Crystal record: BaGeSi3O9 (P-6c2)

BaGeSi3O9 was built from BaTiSi3O9 (P-6c2) by replacing Ti by Ge.

We optimised the atoms and lattice with plane-wave PBE in VASP, keeping the symmetry. We then ran the hybrid HSEsol (VASP) on the result. For comparison we relaxed it with the machine-learned potential MACE-MPA-0.

Computing times, on virtual CPUs of a shared server
Method | k-points | One run
PBE (VASP) | 4×4×2 | 5.3 min on 2 CPUs
HSEsol (VASP) | 2×2×1 | 6.8 min on 4 CPUs
MACE-MPA-0 | n/a | 1.2 s on 1 CPU
One run is the wall time to compute the 28-atom cell from scratch, at fixed geometry with those k-points, plus any analysis of its bands, orbitals and charges, which differs between methods.

Property | Method and value
Band gap (eV) | PBE gives 3.95, HSEsol gives 5.65
Formation energy (eV/atom) | PBE gives −2.635, MACE-MPA-0 gives −2.805
Volume per atom (Å³) | PBE gives 13.34, MACE-MPA-0 gives 13.36
Bulk modulus (GPa) | MACE-MPA-0 gives 120
Harmonic-mean electron mass (m_e) | PBE gives 0.513
Harmonic-mean hole mass (m_e) | PBE gives 2.27

In PBE the gap is indirect; the valence edge is mainly O p; the conduction edge is mainly O s and Ge s. mBJ in the program VASP has no result, as it failed a test of convergence.

At 0 K, MACE-MPA-0 finds no imaginary vibration at the zone centre.

data_BaGeSi3O9
_symmetry_space_group_name_H-M 'P-6c2'
_symmetry_Int_Tables_number 188
_cell_length_a 6.675
_cell_length_b 6.675
_cell_length_c 9.682
_cell_angle_alpha 90
_cell_angle_beta 90
_cell_angle_gamma 120
loop_
_atom_site_label
_atom_site_fract_x
_atom_site_fract_y
_atom_site_fract_z
O1 0.4269 0.0999 0.1097
O2 0.2633 0.4077 0.25
Si1 0.0396 0.4537 0.25
Ge1 0.6667 0.3333 0
Ba1 0 0 0

Ba has 6 O at 2.79 Å; Si has 4 O at 1.62 to 1.67 Å; Ge has 6 O at 1.90 Å.